Computed properties of ZnCd2HgS4 (Amm2)

This crystal was built from MgCd2HgTe4 (Amm2; itself made from HgTe by substitution) by replacing Te by S, then replacing Mg by Zn.

How was it computed?
VASP relaxed the cell in PBE, with PBE PAW potentials (S, Zn, Cd, Hg), a 450 eV cutoff, Gaussian smearing of 0.02 eV. A copy was also relaxed with the machine-learned potential SevenNet-0+D3(BJ).

Computing times, on virtual CPUs of a shared server
Method | k-points | One run
PBE (VASP) | 7×4×4 | 2.3 min on 1 CPU
SevenNet-0+D3(BJ) | n/a | under 1 s on 1 CPU
One run is the wall time to compute the 8-atom cell from scratch, at fixed geometry with those k-points, plus any analysis of its bands, orbitals and charges, which differs between methods.

Spin-orbit coupling is left out of the properties listed below, though the crystal holds Hg. The formation energy's elemental references include the S8 molecule.

Where are the atoms?
The crystal is orthorhombic (Amm2). Its primitive cell in fractional coordinates:
a, b, c = 4.111, 7.144, 7.144 Å; α, β, γ = 70.54°, 90°, 90°
Zn 0.5 0.4993 0.4993
Cd 0 0.4966 0.0033
Cd 0 0.0033 0.4966
S 0.5 0.8537 0.3843
S 0 0.8729 0.8729
S 0 0.3867 0.3867
S 0.5 0.3843 0.8537
Hg 0.5 0.003 0.003

What is known of its stability?
At 0 K, SevenNet-0+D3(BJ) finds no imaginary vibration in a supercell of 16 atoms.

What does the calculation predict?
Property | Method and value
Band gap (eV) | PBE gives 0.64
Formation energy (eV/atom) | PBE gives −0.526, SevenNet-0+D3(BJ) gives −0.586
Volume per atom (Å³) | PBE gives 24.73, SevenNet-0+D3(BJ) gives 23.92
Bulk modulus (GPa) | SevenNet-0+D3(BJ) gives 60
Harmonic-mean electron mass (m_e) | PBE gives 0.088
Harmonic-mean hole mass (m_e) | PBE gives 0.23

In PBE the gap is direct; the valence edge is mainly S p; the conduction edge is mainly S s, Cd s and Hg s.